Crystal record: K2TiBr4Cl2 (I4/mmm)

K2TiBr4Cl2 was modelled from Rb2TiBr6 (Fm-3m) by replacing 33.3% of the Br by Cl in an ordered pattern, then replacing Rb by K.

How was it computed?
Our DFT code relaxed the cell in r2SCAN, with our DFT code's soft PAW datasets, plane waves to 500 eV, Gaussian smearing of 0.02 eV. That geometry also served for the hybrid HSE06 (Quantum ESPRESSO).

Computing times, on virtual CPUs of a shared AMD EPYC server
Method | k-points | One run
r2SCAN (our DFT code) | 4×4×4 | 33 s on 1 CPU
r2SCAN+rVV10 (our DFT code) | 4×4×4 | 15 s on 1 CPU
mTASK (VASP) | 4×4×4 | not given
HSE06 (Quantum ESPRESSO) | 3×3×3 | not given
HSE12s (our DFT code) | 3×3×3 | 41 s on 1 CPU
One run is the wall time to compute the 9-atom cell from scratch, at fixed geometry with those k-points, plus any analysis of its bands, orbitals and charges, which differs between methods.

A machine-learned potential finds that this structure, once disturbed, distorts and gains at least 7 meV per atom. The formation energy's elemental references include the Br2 molecule.

Where are the atoms?
The crystal is tetragonal (I4/mmm). Its primitive cell in JSON:
{"lattice_angstrom": [[0.0, 5.2185, 5.2185], [4.9244, 0.0, 5.2185], [4.9244, 5.2185, 0.0]], "species": ["Ti", "Cl", "Cl", "Br", "Br", "Br", "Br", "K", "K"], "fractional": [[0.0, 0.0, 0.0], [0.7646, 0.2354, 0.2354], [0.2354, 0.7646, 0.7646], [0.2423, 0.7577, 0.2423], [0.7577, 0.2423, 0.7577], [0.2423, 0.2423, 0.7577], [0.7577, 0.7577, 0.2423], [0.25, 0.25, 0.25], [0.75, 0.75, 0.75]]}

What does the calculation predict?
Property | Method and value
Band gap (eV) | r2SCAN gives 1.71, HSE06 gives 2.54
Formation energy (eV/atom) | r2SCAN gives −1.887
Volume per atom (Å³) | r2SCAN gives 29.80
Long-wavelength refractive index | r2SCAN gives 1.90

In r2SCAN the gap is nearly direct; the valence edge is mainly Br p; the conduction edge is mainly Ti d.

What is known of its stability?
At 0 K, r2SCAN finds it unstable, with imaginary vibration at the zone centre (down to 35i cm⁻¹).